Relaxed structures: Cs2LiGaH4F2

In Cs2LiGaH4F2, one Ga atom in 4 was replaced by Ti, Cd or Sn. All runs used one cell of 40 atoms, in which the atoms and the lattice relaxed.

Ti substituting for Ga in Cs2LiGaH4F2 (C2/m), 1 in 4, spin-polarized, relaxed in PBEsol:
{"group": "C2/m", "cell": {"a": 10.007, "b": 12.159, "c": 11.789, "beta": 115.0}, "sites": [["Cs", "4i", 0.1997, 0.5, 0.6643], ["Cs", "4i", 0.2117, 0, 0.6729], ["Cs", "8j", 0.0396, 0.2529, 0.8276], ["F", "4i", 0.0404, 0.5, 0.8402], ["F", "4i", 0.0463, 0, 0.8595], ["F", "8j", 0.1858, 0.2476, 0.6464], ["Ga", "2b", 0, 0.5, 0], ["Ga", "4f", 0.25, 0.25, 0.5], ["H", "8j", 0.1156, 0.3489, 0.4346], ["H", "8j", 0.1178, 0.1493, 0.4332], ["H", "8j", 0.135, 0.4008, 0.058], ["H", "8j", 0.1522, 0.1047, 0.0705], ["Li", "4h", 0, 0.2471, 0.5], ["Li", "4i", 0.2304, 0.5, 0.9749], ["Ti", "2a", 0, 0, 0]]}

Sn substituting for Ga in Cs2LiGaH4F2 (C2/m), 1 in 4, relaxed in PBEsol:
{"group": "C2/m", "cell": {"a": 10.147, "b": 12.093, "c": 11.897, "beta": 115.14}, "sites": [["Cs", "4i", 0.2026, 0.5, 0.6658], ["Cs", "4i", 0.2164, 0, 0.6722], ["Cs", "8j", 0.0377, 0.2541, 0.8244], ["F", "4i", 0.0582, 0.5, 0.8506], ["F", "4i", 0.0759, 0, 0.8496], ["F", "8j", 0.1836, 0.2487, 0.6437], ["Ga", "2b", 0, 0.5, 0], ["Ga", "4f", 0.25, 0.25, 0.5], ["H", "8j", 0.1165, 0.3503, 0.4341], ["H", "8j", 0.1202, 0.1496, 0.4334], ["H", "8j", 0.1317, 0.3997, 0.0633], ["H", "8j", 0.1522, 0.1143, 0.0719], ["Li", "4h", 0, 0.2487, 0.5], ["Li", "4i", 0.2386, 0.5, 0.0026], ["Sn", "2a", 0, 0, 0]]}
